Relaxed structures: Ge2Si

In Ge2Si, one Si atom in 12 (next to 3 Ge and 1 Si) was replaced by C, P or As. All runs used one cell of 36 atoms, in which the atoms and the lattice relaxed.

C substituting for Si (next to 3 Ge and 1 Si) in Ge2Si (P-3m1), 1 in 12, relaxed in r2SCAN (VASP):
{"group": "P31m", "cell": {"a": 6.781, "c": 19.144}, "sites": [["C", "1a", 0, 0, 0.5586], ["Ge", "1a", 0, 0, 0.0633], ["Ge", "1a", 0, 0, 0.9345], ["Ge", "2b", "1/3", "2/3", 0.0637], ["Ge", "2b", "1/3", "2/3", 0.9362], ["Ge", "3c", 0, 0.2955, 0.5955], ["Ge", "3c", 0, 0.334, 0.1082], ["Ge", "3c", 0, 0.3356, 0.2365], ["Ge", "3c", 0, 0.6629, 0.7628], ["Ge", "3c", 0, 0.6643, 0.8911], ["Ge", "3c", 0, 0.6746, 0.4034], ["Si", "1a", 0, 0, 0.4569], ["Si", "2b", "1/3", "2/3", 0.4392], ["Si", "2b", "1/3", "2/3", 0.5594], ["Si", "3c", 0, 0.326, 0.721], ["Si", "3c", 0, 0.6712, 0.278]]}

C substituting for Si (next to 3 Ge and 1 Si) in Ge2Si (P-3m1), 1 in 12, relaxed in PBEsol (GPAW):
{"group": "P31m", "cell": {"a": 6.796, "c": 19.171}, "sites": [["C", "1a", 0, 0, 0.5589], ["Ge", "1a", 0, 0, 0.063], ["Ge", "1a", 0, 0, 0.9342], ["Ge", "2b", "1/3", "2/3", 0.0636], ["Ge", "2b", "1/3", "2/3", 0.9362], ["Ge", "3c", 0, 0.2935, 0.5945], ["Ge", "3c", 0, 0.3339, 0.1086], ["Ge", "3c", 0, 0.3359, 0.2369], ["Ge", "3c", 0, 0.6625, 0.762], ["Ge", "3c", 0, 0.664, 0.8904], ["Ge", "3c", 0, 0.6751, 0.4042], ["Si", "1a", 0, 0, 0.4577], ["Si", "2b", "1/3", "2/3", 0.4399], ["Si", "2b", "1/3", "2/3", 0.5603], ["Si", "3c", 0, 0.3259, 0.7201], ["Si", "3c", 0, 0.6714, 0.2787]]}

P substituting for Si (next to 3 Ge and 1 Si) in Ge2Si (P-3m1), 1 in 12, relaxed in r2SCAN (VASP):
{"group": "P31m", "cell": {"a": 6.854, "c": 19.283}, "sites": [["Ge", "1a", 0, 0, 0.0635], ["Ge", "1a", 0, 0, 0.9363], ["Ge", "2b", "1/3", "2/3", 0.0634], ["Ge", "2b", "1/3", "2/3", 0.9365], ["Ge", "3c", 0, 0.3336, 0.1069], ["Ge", "3c", 0, 0.3341, 0.2347], ["Ge", "3c", 0, 0.3366, 0.601], ["Ge", "3c", 0, 0.6657, 0.7651], ["Ge", "3c", 0, 0.6663, 0.893], ["Ge", "3c", 0, 0.6671, 0.3997], ["P", "1a", 0, 0, 0.5612], ["Si", "1a", 0, 0, 0.4414], ["Si", "2b", "1/3", "2/3", 0.4387], ["Si", "2b", "1/3", "2/3", 0.5592], ["Si", "3c", 0, 0.3314, 0.7252], ["Si", "3c", 0, 0.6682, 0.2751]]}

P substituting for Si (next to 3 Ge and 1 Si) in Ge2Si (P-3m1), 1 in 12, relaxed in PBEsol (GPAW):
{"group": "P31m", "cell": {"a": 6.867, "c": 19.334}, "sites": [["Ge", "1a", 0, 0, 0.0636], ["Ge", "1a", 0, 0, 0.9363], ["Ge", "2b", "1/3", "2/3", 0.0636], ["Ge", "2b", "1/3", "2/3", 0.9367], ["Ge", "3c", 0, 0.3337, 0.1071], ["Ge", "3c", 0, 0.3343, 0.2348], ["Ge", "3c", 0, 0.3346, 0.601], ["Ge", "3c", 0, 0.6651, 0.7653], ["Ge", "3c", 0, 0.6661, 0.893], ["Ge", "3c", 0, 0.6673, 0.3997], ["P", "1a", 0, 0, 0.5606], ["Si", "1a", 0, 0, 0.441], ["Si", "2b", "1/3", "2/3", 0.4383], ["Si", "2b", "1/3", "2/3", 0.5586], ["Si", "3c", 0, 0.3308, 0.7254], ["Si", "3c", 0, 0.6684, 0.2751]]}

As substituting for Si (next to 3 Ge and 1 Si) in Ge2Si (P-3m1), 1 in 12, relaxed in r2SCAN (VASP):
{"group": "P31m", "cell": {"a": 6.872, "c": 19.327}, "sites": [["As", "1a", 0, 0, 0.5623], ["Ge", "1a", 0, 0, 0.0637], ["Ge", "1a", 0, 0, 0.9369], ["Ge", "2b", "1/3", "2/3", 0.0634], ["Ge", "2b", "1/3", "2/3", 0.9366], ["Ge", "3c", 0, 0.3335, 0.1067], ["Ge", "3c", 0, 0.3336, 0.2341], ["Ge", "3c", 0, 0.3495, 0.6023], ["Ge", "3c", 0, 0.6661, 0.3986], ["Ge", "3c", 0, 0.6669, 0.7659], ["Ge", "3c", 0, 0.667, 0.8935], ["Si", "1a", 0, 0, 0.4376], ["Si", "2b", "1/3", "2/3", 0.4385], ["Si", "2b", "1/3", "2/3", 0.5592], ["Si", "3c", 0, 0.3337, 0.726], ["Si", "3c", 0, 0.6673, 0.2742]]}

As substituting for Si (next to 3 Ge and 1 Si) in Ge2Si (P-3m1), 1 in 12, relaxed in PBEsol (GPAW):
{"group": "P31m", "cell": {"a": 6.89, "c": 19.362}, "sites": [["As", "1a", 0, 0, 0.5613], ["Ge", "1a", 0, 0, 0.0639], ["Ge", "1a", 0, 0, 0.937], ["Ge", "2b", "1/3", "2/3", 0.0637], ["Ge", "2b", "1/3", "2/3", 0.9368], ["Ge", "3c", 0, 0.3336, 0.1068], ["Ge", "3c", 0, 0.3337, 0.2343], ["Ge", "3c", 0, 0.3459, 0.6025], ["Ge", "3c", 0, 0.6658, 0.3985], ["Ge", "3c", 0, 0.6664, 0.766], ["Ge", "3c", 0, 0.6668, 0.8936], ["Si", "1a", 0, 0, 0.4368], ["Si", "2b", "1/3", "2/3", 0.4379], ["Si", "2b", "1/3", "2/3", 0.5586], ["Si", "3c", 0, 0.3329, 0.7265], ["Si", "3c", 0, 0.6674, 0.2741]]}
